Relaxed structures: Y8PTe4Se3

One point defect at a time was put into Y8PTe4Se3: Y vacancy (next to 3 Se and 3 Te); Te-on-Y antisite (next to 3 Se and 3 Te); He interstitial. The perfect cell has 32 atoms. Its lattice was held, and the atoms relaxed.

Y8PTe4Se3 (R-3m), relaxed in r2SCAN (our DFT code):
{"group": "R-3m", "cell": {"a": 8.352, "c": 21.052}, "sites": [["P", "3a", 0, 0, 0], ["Se", "9e", 0, 0.5, 0], ["Te", "3b", 0, 0, 0.5], ["Te", "9d", 0, 0.5, 0.5], ["Y", "6c", 0, 0, 0.261], ["Y", "18h", 0.0149, 0.5075, 0.7371]]}

Y8PTe4Se3 (R-3m), relaxed in PBEsol (our DFT code):
{"group": "R-3m", "cell": {"a": 8.23, "c": 20.812}, "sites": [["P", "3a", 0, 0, 0], ["Se", "9e", 0, 0.5, 0], ["Te", "3b", 0, 0, 0.5], ["Te", "9d", 0, 0.5, 0.5], ["Y", "6c", 0, 0, 0.2609], ["Y", "18h", 0.0125, 0.5063, 0.7375]]}

Y8PTe4Se3 (R-3m), relaxed in LDA (CP2K):
{"group": "R-3m", "cell": {"a": 8.162, "c": 20.59}, "sites": [["P", "3a", 0, 0, 0], ["Se", "9e", 0, 0.5, 0], ["Te", "3b", 0, 0, 0.5], ["Te", "9d", 0, 0.5, 0.5], ["Y", "6c", 0, 0, 0.2611], ["Y", "18h", 0.0119, 0.5059, 0.7375]]}

A neutral Y vacancy (next to 3 Se and 3 Te) in Y8PTe4Se3 (R-3m), 32-atom cell, relaxed in r2SCAN (our DFT code):
{"group": "R3m", "cell": {"a": 8.352, "c": 42.105}, "sites": [["P", "3a", 0, 0, 0], ["P", "3a", 0, 0, 0.499], ["Se", "9b", 0.0027, 0.5013, 0.0004], ["Se", "9b", 0.003, 0.5015, 0.4997], ["Te", "3a", 0, 0, 0.25], ["Te", "3a", 0, 0, 0.7493], ["Te", "9b", 0.0036, 0.5018, 0.2499], ["Te", "9b", 0.0065, 0.5033, 0.7504], ["Y", "3a", 0, 0, 0.3722], ["Y", "3a", 0, 0, 0.6308], ["Y", "3a", 0, 0, 0.8714], ["Y", "9b", 0.0132, 0.5066, 0.1299], ["Y", "9b", 0.0168, 0.5084, 0.631], ["Y", "9b", 0.1737, 0.3474, 0.2015], ["Y", "9b", 0.1752, 0.3504, 0.7028]]}

A neutral Y vacancy (next to 3 Se and 3 Te) in Y8PTe4Se3 (R-3m), 32-atom cell, relaxed in PBEsol (our DFT code):
{"group": "R3m", "cell": {"a": 8.23, "c": 41.624}, "sites": [["P", "3a", 0, 0, 0.4991], ["P", "3a", 0, 0, 0], ["Se", "9b", 0.0028, 0.5014, 0.0005], ["Se", "9b", 0.1677, 0.3353, 0.8324], ["Te", "3a", 0, 0, 0.25], ["Te", "3a", 0, 0, 0.7493], ["Te", "9b", 0.0024, 0.5012, 0.2499], ["Te", "9b", 0.0101, 0.5051, 0.7508], ["Y", "3a", 0, 0, 0.3726], ["Y", "3a", 0, 0, 0.6306], ["Y", "3a", 0, 0, 0.8705], ["Y", "9b", 0.0115, 0.5057, 0.1299], ["Y", "9b", 0.0136, 0.5068, 0.6308], ["Y", "9b", 0.173, 0.3459, 0.2017], ["Y", "9b", 0.174, 0.3479, 0.703]]}

A neutral Te-on-Y antisite (next to 3 Se and 3 Te) in Y8PTe4Se3 (R-3m), 32-atom cell, relaxed in r2SCAN (our DFT code):
{"group": "R3m", "cell": {"a": 8.352, "c": 42.105}, "sites": [["P", "3a", 0, 0, 0.4972], ["P", "3a", 0, 0, 0.999], ["Se", "9b", 0.0049, 0.5024, 0.9992], ["Se", "9b", 0.0691, 0.5345, 0.5052], ["Te", "3a", 0, 0, 0.1484], ["Te", "3a", 0, 0, 0.2495], ["Te", "3a", 0, 0, 0.7481], ["Te", "9b", 0.0286, 0.5143, 0.25], ["Te", "9b", 0.1677, 0.3354, 0.0811], ["Y", "3a", 0, 0, 0.369], ["Y", "3a", 0, 0, 0.6325], ["Y", "3a", 0, 0, 0.8849], ["Y", "9b", 0.0082, 0.5041, 0.1283], ["Y", "9b", 0.0161, 0.5081, 0.8627], ["Y", "9b", 0.0209, 0.5105, 0.6293], ["Y", "9b", 0.1757, 0.3513, 0.7015]]}

A neutral Te-on-Y antisite (next to 3 Se and 3 Te) in Y8PTe4Se3 (R-3m), 32-atom cell, relaxed in PBEsol (our DFT code):
{"group": "R3m", "cell": {"a": 8.23, "c": 41.624}, "sites": [["P", "3a", 0, 0, 0.4975], ["P", "3a", 0, 0, 0.9987], ["Se", "9b", 0.0062, 0.5031, 0.9992], ["Se", "9b", 0.0693, 0.5346, 0.505], ["Te", "3a", 0, 0, 0.1478], ["Te", "3a", 0, 0, 0.2492], ["Te", "3a", 0, 0, 0.7481], ["Te", "9b", 0.0025, 0.5012, 0.748], ["Te", "9b", 0.0318, 0.5159, 0.25], ["Y", "3a", 0, 0, 0.3692], ["Y", "3a", 0, 0, 0.6331], ["Y", "3a", 0, 0, 0.8856], ["Y", "9b", 0.0092, 0.5046, 0.1281], ["Y", "9b", 0.015, 0.5075, 0.8631], ["Y", "9b", 0.0171, 0.5085, 0.6289], ["Y", "9b", 0.1739, 0.3478, 0.7015]]}

A neutral Te-on-Y antisite (next to 3 Se and 3 Te) in Y8PTe4Se3 (R-3m), 32-atom cell, relaxed in LDA (CP2K):
{"group": "R3m", "cell": {"a": 8.162, "c": 41.179}, "sites": [["P", "3a", 0, 0, 0.0014], ["P", "3a", 0, 0, 0.5025], ["Se", "9b", 0.1696, 0.3391, 0.3341], ["Se", "9b", 0.2011, 0.4023, 0.8285], ["Te", "3a", 0, 0, 0.2519], ["Te", "3a", 0, 0, 0.7509], ["Te", "3a", 0, 0, 0.8521], ["Te", "9b", 0.1679, 0.3358, 0.5854], ["Te", "9b", 0.182, 0.364, 0.0833], ["Y", "3a", 0, 0, 0.1146], ["Y", "3a", 0, 0, 0.3669], ["Y", "3a", 0, 0, 0.6309], ["Y", "9b", 0.0139, 0.5069, 0.6319], ["Y", "9b", 0.1714, 0.3427, 0.2053], ["Y", "9b", 0.1739, 0.3477, 0.4702], ["Y", "9b", 0.1746, 0.3492, 0.7043]]}

A neutral He interstitial in Y8PTe4Se3 (R-3m), 32-atom cell, relaxed in r2SCAN (our DFT code):
{"group": "R3m", "cell": {"a": 8.352, "c": 42.105}, "sites": [["He", "3a", 0, 0, 0.8144], ["P", "3a", 0, 0, 0.0027], ["P", "3a", 0, 0, 0.5044], ["Se", "9b", 0.0006, 0.5003, 0.0028], ["Se", "9b", 0.1689, 0.3378, 0.8368], ["Te", "3a", 0, 0, 0.2532], ["Te", "3a", 0, 0, 0.7504], ["Te", "9b", 0.0014, 0.5007, 0.7526], ["Te", "9b", 0.1668, 0.3337, 0.5868], ["Y", "3a", 0, 0, 0.1331], ["Y", "3a", 0, 0, 0.3728], ["Y", "3a", 0, 0, 0.6329], ["Y", "3a", 0, 0, 0.8747], ["Y", "9b", 0.0162, 0.5081, 0.6343], ["Y", "9b", 0.0309, 0.5154, 0.1342], ["Y", "9b", 0.1749, 0.3499, 0.7046], ["Y", "9b", 0.1769, 0.3538, 0.2058]]}

A neutral He interstitial in Y8PTe4Se3 (R-3m), 32-atom cell, relaxed in PBEsol (our DFT code):
{"group": "R3m", "cell": {"a": 8.23, "c": 41.624}, "sites": [["He", "3a", 0, 0, 0.8082], ["P", "3a", 0, 0, 0.4988], ["P", "3a", 0, 0, 0.9969], ["Se", "9b", 0.0007, 0.5003, 0.9972], ["Se", "9b", 0.1683, 0.3366, 0.8312], ["Te", "3a", 0, 0, 0.2475], ["Te", "3a", 0, 0, 0.7449], ["Te", "9b", 0.0003, 0.5002, 0.2479], ["Te", "9b", 0.0016, 0.5008, 0.747], ["Y", "3a", 0, 0, 0.1275], ["Y", "3a", 0, 0, 0.3672], ["Y", "3a", 0, 0, 0.6274], ["Y", "3a", 0, 0, 0.8693], ["Y", "9b", 0.0134, 0.5067, 0.6284], ["Y", "9b", 0.0278, 0.5139, 0.1284], ["Y", "9b", 0.1738, 0.3477, 0.699], ["Y", "9b", 0.175, 0.35, 0.2004]]}
